Relaxed structures: ScCuZrSe4

In ScCuZrSe4, one Sc atom in 4 was replaced by Ti or Hf. All runs used one cell of 28 atoms, in which the atoms and the lattice relaxed.

ScCuZrSe4 (Imma), relaxed in r2SCAN:
{"group": "Imma", "cell": {"a": 7.717, "b": 7.742, "c": 10.912}, "sites": [["Cu", "4e", 0, 0.25, 0.6206], ["Sc", "4a", 0, 0, 0], ["Se", "8h", 0, 0.0048, 0.2491], ["Se", "8i", 0.2434, 0.25, 0.0041], ["Zr", "4c", 0.25, 0.25, 0.25]]}

ScCuZrSe4 (Imma), relaxed in PBEsol:
{"group": "Imma", "cell": {"a": 7.619, "b": 7.67, "c": 10.778}, "sites": [["Cu", "4e", 0, 0.25, 0.6217], ["Sc", "4a", 0, 0, 0], ["Se", "8h", 0, 0.0034, 0.2498], ["Se", "8i", 0.2445, 0.25, 0.0029], ["Zr", "4c", 0.25, 0.25, 0.25]]}

ScCuZrSe4 (Imma), relaxed in r2SCAN+D3(BJ)-ATM:
{"group": "Imma", "cell": {"a": 7.686, "b": 7.707, "c": 10.861}, "sites": [["Cu", "4e", 0, 0.25, 0.6207], ["Sc", "4a", 0, 0, 0], ["Se", "8h", 0, 0.0041, 0.2493], ["Se", "8i", 0.2438, 0.25, 0.0036], ["Zr", "4c", 0.25, 0.25, 0.25]]}

Ti substituting for Sc in ScCuZrSe4 (Imma), 1 in 4, spin-polarized, relaxed in r2SCAN:
{"group": "P2/m", "cell": {"a": 7.701, "b": 7.698, "c": 10.867, "beta": 90.45}, "sites": [["Cu", "2m", 0.2507, 0, 0.378], ["Cu", "2n", 0.2482, 0.5, 0.1196], ["Sc", "1a", 0, 0, 0], ["Sc", "1f", 0, 0.5, 0.5], ["Sc", "1h", 0.5, 0.5, 0.5], ["Se", "2m", 0.0066, 0, 0.7517], ["Se", "2m", 0.4982, 0, 0.2426], ["Se", "2n", 0.0073, 0.5, 0.7512], ["Se", "2n", 0.4973, 0.5, 0.7494], ["Se", "4o", 0.2503, 0.2552, 0.5049], ["Se", "4o", 0.2576, 0.2394, 0.9992], ["Ti", "1d", 0.5, 0, 0], ["Zr", "4o", 0.2532, 0.2489, 0.7515]]}

Ti substituting for Sc in ScCuZrSe4 (Imma), 1 in 4, spin-polarized, relaxed in PBEsol:
{"group": "P2/m", "cell": {"a": 7.631, "b": 7.583, "c": 10.72, "beta": 90.44}, "sites": [["Cu", "2m", 0.2505, 0, 0.3758], ["Cu", "2n", 0.2485, 0.5, 0.1206], ["Sc", "1a", 0, 0, 0], ["Sc", "1f", 0, 0.5, 0.5], ["Sc", "1h", 0.5, 0.5, 0.5], ["Se", "2m", 0.0049, 0, 0.7515], ["Se", "2m", 0.4961, 0, 0.2411], ["Se", "2n", 0.0052, 0.5, 0.7524], ["Se", "2n", 0.4991, 0.5, 0.7503], ["Se", "4o", 0.2505, 0.2536, 0.5035], ["Se", "4o", 0.2597, 0.2385, 0.0011], ["Ti", "1d", 0.5, 0, 0], ["Zr", "4o", 0.253, 0.2495, 0.751]]}

Ti substituting for Sc in ScCuZrSe4 (Imma), 1 in 4, spin-polarized, relaxed in r2SCAN+D3(BJ)-ATM:
{"group": "P2/m", "cell": {"a": 7.667, "b": 7.667, "c": 10.806, "beta": 90.46}, "sites": [["Cu", "2m", 0.2507, 0, 0.3778], ["Cu", "2n", 0.2481, 0.5, 0.1196], ["Sc", "1a", 0, 0, 0], ["Sc", "1f", 0, 0.5, 0.5], ["Sc", "1h", 0.5, 0.5, 0.5], ["Se", "2m", 0.0061, 0, 0.7513], ["Se", "2m", 0.4976, 0, 0.2427], ["Se", "2n", 0.0067, 0.5, 0.7516], ["Se", "2n", 0.4978, 0.5, 0.7498], ["Se", "4o", 0.2504, 0.255, 0.5042], ["Se", "4o", 0.2578, 0.2392, 0], ["Ti", "1d", 0.5, 0, 0], ["Zr", "4o", 0.2531, 0.249, 0.7516]]}

Hf substituting for Sc in ScCuZrSe4 (Imma), 1 in 4, relaxed in r2SCAN:
{"group": "P2/m", "cell": {"a": 7.741, "b": 7.688, "c": 10.914, "beta": 90.14}, "sites": [["Cu", "2m", 0.2475, 0, 0.3773], ["Cu", "2n", 0.2515, 0.5, 0.1239], ["Hf", "1d", 0.5, 0, 0], ["Sc", "1a", 0, 0, 0], ["Sc", "1f", 0, 0.5, 0.5], ["Sc", "1h", 0.5, 0.5, 0.5], ["Se", "2m", 0.0048, 0, 0.7525], ["Se", "2m", 0.4992, 0, 0.7539], ["Se", "2n", 0.004, 0.5, 0.7498], ["Se", "2n", 0.4954, 0.5, 0.7486], ["Se", "4o", 0.2503, 0.2552, 0.5037], ["Se", "4o", 0.2531, 0.243, 0.9975], ["Zr", "4o", 0.2494, 0.2511, 0.7476]]}

Hf substituting for Sc in ScCuZrSe4 (Imma), 1 in 4, relaxed in PBEsol:
{"group": "P2/m", "cell": {"a": 7.667, "b": 7.598, "c": 10.785, "beta": 90.18}, "sites": [["Cu", "2m", 0.2478, 0, 0.3769], ["Cu", "2n", 0.2508, 0.5, 0.1244], ["Hf", "1d", 0.5, 0, 0], ["Sc", "1a", 0, 0, 0], ["Sc", "1f", 0, 0.5, 0.5], ["Sc", "1h", 0.5, 0.5, 0.5], ["Se", "2m", 0.0035, 0, 0.752], ["Se", "2m", 0.4996, 0, 0.2472], ["Se", "2n", 0.0031, 0.5, 0.7502], ["Se", "2n", 0.4967, 0.5, 0.7492], ["Se", "4o", 0.2503, 0.2544, 0.5028], ["Se", "4o", 0.2525, 0.2444, 0.9984], ["Zr", "4o", 0.2497, 0.2509, 0.748]]}

Hf substituting for Sc in ScCuZrSe4 (Imma), 1 in 4, relaxed in r2SCAN+D3(BJ)-ATM:
{"group": "P2/m", "cell": {"a": 7.707, "b": 7.655, "c": 10.865, "beta": 90.13}, "sites": [["Cu", "2m", 0.2477, 0, 0.3772], ["Cu", "2n", 0.2513, 0.5, 0.1239], ["Hf", "1d", 0.5, 0, 0], ["Sc", "1a", 0, 0, 0], ["Sc", "1f", 0, 0.5, 0.5], ["Sc", "1h", 0.5, 0.5, 0.5], ["Se", "2m", 0.004, 0, 0.7524], ["Se", "2m", 0.4997, 0, 0.7536], ["Se", "2n", 0.0033, 0.5, 0.7499], ["Se", "2n", 0.496, 0.5, 0.7487], ["Se", "4o", 0.2503, 0.2549, 0.5033], ["Se", "4o", 0.2529, 0.2436, 0.9978], ["Zr", "4o", 0.2494, 0.2511, 0.7477]]}
